Relaxed structures: InAl2Sb3

In InAl2Sb3, every Sb atom was replaced by N or As. Each began in the structure of InAl2Sb3, and the atoms and the lattice relaxed within its symmetry.

InAl2As3 (P3m1), held on the lattice of InAl2Sb3, relaxed in PBE (VASP):
{"group": "P3m1", "cell": {"a": 4.5, "c": 11.015}, "sites": [["Al", "1b", "1/3", "2/3", 0.3415], ["Al", "1c", "2/3", "1/3", 0.6618], ["As", "1a", 0, 0, 0.2631], ["As", "1b", "1/3", "2/3", 0.5833], ["As", "1c", "2/3", "1/3", 0.9023], ["In", "1a", 0, 0, 0.998]]}
